Relaxed structures: PtPd2Bi3

In PtPd2Bi3, a fraction x of the Pt atoms was replaced by Ru. Every composition used one cell of 12 atoms with 2 of these sites, and the atoms and the lattice relaxed.

PtPd2Bi3 (R-3c), relaxed in AM05 (SIESTA):
{"group": "R-3c", "cell": {"a": 7.478, "c": 16.741}, "sites": [["Bi", "18e", 0, 0.3331, 0.75], ["Pd", "12c", 0, 0, 0.167], ["Pt", "6b", 0, 0, 0]]}

RuPtPd4Bi6 (R-3), relaxed in AM05 (SIESTA):
{"group": "R-3", "cell": {"a": 7.411, "c": 16.776}, "sites": [["Bi", "18f", 0.0012, 0.6749, 0.582], ["Pd", "6c", 0, 0, 0.1666], ["Pd", "6c", 0, 0, 0.33], ["Pt", "3a", 0, 0, 0], ["Ru", "3b", 0, 0, 0.5]]}

RuPd2Bi3 (R-3c), relaxed in AM05 (SIESTA):
{"group": "R-3c", "cell": {"a": 7.32, "c": 16.908}, "sites": [["Bi", "18e", 0, 0.3435, 0.75], ["Pd", "12c", 0, 0, 0.1697], ["Ru", "6b", 0, 0, 0]]}
